YAu2Zn3 (P6/mmm)

This crystal was built from YNi2Zn3 (P6/mmm) by replacing Ni by Au.

Method
The DFT code relaxed the cell in r2SCAN, with the DFT code's soft PAW datasets, plane waves to 500 eV, Gaussian smearing of 0.1 eV. A copy was also relaxed with the hybrid HSE06.

Computing times, on virtual CPUs of a shared AMD EPYC server
Method | k-points | One run
r2SCAN | 9×9×9 | 40 s on 1 CPU
r2SCAN+rVV10 | 9×9×9 | 32 s on 1 CPU
HISS | 7×7×7 | 49 s on 4 CPUs
HSE06 | 7×7×7 | 47 s on 4 CPUs
One run is the wall time to compute the 6-atom cell from scratch, at fixed geometry with those k-points, plus any analysis of its bands, orbitals and charges, which differs between methods.

The plasma energy is the unscreened one, from the bands' slopes on the Fermi surface, which was sampled on a fine grid of its own, and not on the k-mesh. It is not the plasmon's energy, which is shifted by transitions between bands. Among metals that have been measured, Drude fits to optical data mostly come within 10% of such values for simple and noble metals. They are up to about 40% lower for transition metals and their compounds, and lower still for strongly correlated ones. The mean over directions is a root mean square. Spin-orbit coupling can matter with Au: in tests on metals with 5d elements, it lowered the plasma energy by 5% typically and 17% at most. The resistivity is only the part that phonons cause in a perfect, ordered crystal, by the Boltzmann equation with harmonic phonons and no thermal expansion. In tests, half of 74 compounds measured 1.1 to 2 times r2SCAN's value, or 1.2 to 2.1 times PBEsol's, in part from their defects. A quarter measured more, carbides often several times as much, and a few about a third less than was computed. Spin-orbit coupling is left out, and can matter with Au: in tests with Ta, W, Re, Ir and Pt, leaving it out put the resistivity 4 to 36% low. The mean over directions is the inverse of the mean conductivity, and is near a polycrystal's value. HSE06 tends to make a metal's bands too wide and its moments too large, so a GGA is often nearer to measurement.

Structure
The crystal is hexagonal (P6/mmm). Its primitive cell in POSCAR format:
YAu2Zn3
1.0
5.2899 0 0
-2.645 4.5812 0
0 0 4.4285
Au Zn Y
2 3 1
Direct
0.3333 0.6667 0
0.6667 0.3333 0
0.5 0 0.5
0.5 0.5 0.5
0 0.5 0.5
0 0 0

Stability
At 0 K, r2SCAN finds no imaginary vibration in a supercell of 72 atoms.

Properties
Property | Method and value
Formation energy (eV/atom) | r2SCAN gives −0.541, HSE06 gives −0.543
Volume per atom (Å³) | r2SCAN gives 17.89, HSE06 gives 18.19
Resistivity from phonons at 300 K (mean over directions), in μΩ cm | r2SCAN gives 32.5
Drude plasma energy (mean over directions), in eV | r2SCAN gives 4.81

It has no band gap in r2SCAN. It has none in HISS or HSE06 either.